Relaxed structures: ScInO3

In ScInO3, a fraction x of the Sc atoms was replaced by Y. Every composition used one cell of 20 atoms with 4 of these sites, and the atoms and the lattice relaxed.

YScIn2O6 (R3), relaxed in PBE (Quantum ESPRESSO):
{"group": "R3", "cell": {"a": 5.569, "c": 14.825}, "sites": [["In", "3a", 0, 0, 0.1444], ["In", "3a", 0, 0, 0.641], ["O", "9b", 0.0101, 0.2935, 0.7521], ["O", "9b", 0.0319, 0.6759, 0.9151], ["Sc", "3a", 0, 0, 0.8533], ["Y", "3a", 0, 0, 0.3596]]}

YInO3 (R3c), relaxed in PBE (Quantum ESPRESSO):
{"group": "R3c", "cell": {"a": 5.685, "c": 14.956}, "sites": [["In", "6a", 0, 0, 0.1436], ["O", "18b", 0.0163, 0.3027, 0.7489], ["Y", "6a", 0, 0, 0.3596]]}
